Crystal record: Zr3Sb4 (I4/mmm)

The starting structure is a calculated one from the Alexandria database (agm003258041).

How was it computed?
r2SCAN: meta-GGA DFT (our DFT code), gave the structure
PBEsol: plane-wave DFT (our DFT code), relaxed for itself
PET-MAD-S 1.6: machine-learned potential, relaxed for itself
HSE06: hybrid DFT (our DFT code), relaxed for itself

Computing times, on virtual CPUs of a shared AMD EPYC server
Method | k-points | One run
r2SCAN (our DFT code) | 10×10×10 | 2.1 min on 1 CPU
r2SCAN (VASP) | 10×10×10 | not given
PBEsol (our DFT code) | 10×10×10 | 56 s on 1 CPU
r2SCAN+SOC (our DFT code) | 10×10×10 | 1.9 min on 2 CPUs
HSE06 (our DFT code) | 10×10×10 | 47 s on 16 CPUs
PET-MAD-S 1.6 | n/a | under 1 s on 1 CPU
One run is the wall time to compute the 7-atom cell from scratch, at fixed geometry with those k-points, plus any analysis of its bands, orbitals and charges, which differs between methods.

HSE06 tends to make a metal's bands too wide and its moments too large, so a GGA is often nearer to measurement. The density of states is a broadened average over interpolated bands, and can be 20% or more from the value at the Fermi level itself.

What does the calculation predict?
Formation energy (eV/atom): r2SCAN gives −0.628, PBEsol gives −0.638, PET-MAD-S 1.6 gives −0.602, HSE06 gives −0.672
Bulk modulus (GPa): PBEsol gives 85, PET-MAD-S 1.6 gives 66
Density of states within 0.4 eV of E_F (states/eV per atom): r2SCAN gives 0.47, PBEsol gives 0.52, HSE06 gives 0.40
Shear modulus (GPa): PBEsol gives 57, PET-MAD-S 1.6 gives 44

VdW-DF2 in the program VASP disagrees on the formation energy, giving −0.343 eV/atom.

What is known of its stability?
At 0 K, PBEsol finds no imaginary vibration at the zone centre.

Where are the atoms?
The crystal is tetragonal (I4/mmm). Its primitive cell in POSCAR format:
Zr3Sb4
1.0
0 -3.8566 0
-3.8566 0 0
1.9283 -1.9283 -11.221
Zr Sb
3 4
Direct
0 0 0
0.2941 0.7059 0.4118
0.7059 0.2941 0.5882
0.1598 0.8402 0.6803
0.8402 0.1598 0.3197
0.4335 0.5665 0.1331
0.5665 0.4335 0.8669